Relaxed structures: YZnGa

In YZnGa, every Ga atom was replaced by Al or In. Each began in the structure of YZnGa, and the atoms and the lattice relaxed within its symmetry.

YZnGa (Imm2), relaxed in r2SCAN (VASP):
{"group": "Imm2", "cell": {"a": 4.346, "b": 7.342, "c": 7.535}, "sites": [["Ga", "4d", 0, 0.2528, 0.3174], ["Y", "2a", 0, 0, 0.9873], ["Y", "2b", 0, 0.5, 0.9807], ["Zn", "4d", 0, 0.2428, 0.6507]]}

YZnAl (Imm2), relaxed in PBEsol (VASP):
{"group": "Imm2", "cell": {"a": 4.426, "b": 7.09, "c": 7.608}, "sites": [["Al", "4d", 0, 0.2143, 0.3198], ["Y", "2a", 0, 0, 0.9565], ["Y", "2b", 0, 0.5, 0.0089], ["Zn", "4d", 0, 0.2888, 0.6496]]}

YZnAl (Imm2), relaxed in N12 (VASP):
{"group": "Imm2", "cell": {"a": 4.413, "b": 7.183, "c": 7.61}, "sites": [["Al", "4d", 0, 0.2916, 0.3201], ["Y", "2a", 0, 0, 0.0168], ["Y", "2b", 0, 0.5, 0.9496], ["Zn", "4d", 0, 0.2076, 0.6488]]}

YZnIn (Imm2), relaxed in PBEsol (VASP):
{"group": "Imm2", "cell": {"a": 4.594, "b": 7.126, "c": 8.03}, "sites": [["In", "4d", 0, 0.2317, 0.3158], ["Y", "2a", 0, 0, 0.9806], ["Y", "2b", 0, 0.5, 0.9873], ["Zn", "4d", 0, 0.2044, 0.6523]]}

YZnAl (Imm2), held on the lattice of YZnGa, relaxed in r2SCAN (VASP):
{"group": "Imm2", "cell": {"a": 4.346, "b": 7.342, "c": 7.536}, "sites": [["Al", "4d", 0, 0.213, 0.3194], ["Y", "2a", 0, 0, 0.9556], ["Y", "2b", 0, 0.5, 0.0116], ["Zn", "4d", 0, 0.2852, 0.649]]}

YZnAl (Imm2), held on the lattice of YZnGa, relaxed in PBEsol (VASP):
{"group": "Imm2", "cell": {"a": 4.347, "b": 7.101, "c": 7.5}, "sites": [["Al", "4d", 0, 0.2909, 0.3203], ["Y", "2a", 0, 0, 0.0145], ["Y", "2b", 0, 0.5, 0.951], ["Zn", "4d", 0, 0.2066, 0.6489]]}

YZnAl (Imm2), held on the lattice of YZnGa, relaxed in N12 (VASP):
{"group": "Imm2", "cell": {"a": 4.352, "b": 7.098, "c": 7.503}, "sites": [["Al", "4d", 0, 0.2942, 0.3205], ["Y", "2a", 0, 0, 0.0192], ["Y", "2b", 0, 0.5, 0.9469], ["Zn", "4d", 0, 0.2046, 0.6485]]}
